Relaxed structures: MoRu2

In MoRu2, every Mo atom was replaced by Nb or Ta. Each began in the structure of MoRu2, and the atoms and the lattice relaxed within its symmetry.

MoRu2 (I4/mmm), relaxed in r2SCAN:
{"group": "I4/mmm", "cell": {"a": 2.71, "c": 11.655}, "sites": [["Mo", "2a", 0, 0, 0], ["Ru", "4e", 0, 0, 0.328]]}

MoRu2 (I4/mmm), relaxed in PBEsol:
{"group": "I4/mmm", "cell": {"a": 2.698, "c": 11.582}, "sites": [["Mo", "2a", 0, 0, 0], ["Ru", "4e", 0, 0, 0.3286]]}

NbRu2 (I4/mmm), relaxed in PBEsol:
{"group": "I4/mmm", "cell": {"a": 2.728, "c": 11.98}, "sites": [["Nb", "2a", 0, 0, 0], ["Ru", "4e", 0, 0, 0.3202]]}

TaRu2 (I4/mmm), relaxed in r2SCAN:
{"group": "I4/mmm", "cell": {"a": 2.759, "c": 11.885}, "sites": [["Ru", "4e", 0, 0, 0.3211], ["Ta", "2a", 0, 0, 0]]}

TaRu2 (I4/mmm), relaxed in PBEsol:
{"group": "I4/mmm", "cell": {"a": 2.743, "c": 11.845}, "sites": [["Ru", "4e", 0, 0, 0.3216], ["Ta", "2a", 0, 0, 0]]}

NbRu2 (I4/mmm), held on the lattice of MoRu2, relaxed in r2SCAN:
{"group": "I4/mmm", "cell": {"a": 2.711, "c": 11.65}, "sites": [["Nb", "2a", 0, 0, 0], ["Ru", "4e", 0, 0, 0.3217]]}

NbRu2 (I4/mmm), held on the lattice of MoRu2, relaxed in PBEsol:
{"group": "I4/mmm", "cell": {"a": 2.698, "c": 11.582}, "sites": [["Nb", "2a", 0, 0, 0], ["Ru", "4e", 0, 0, 0.3223]]}
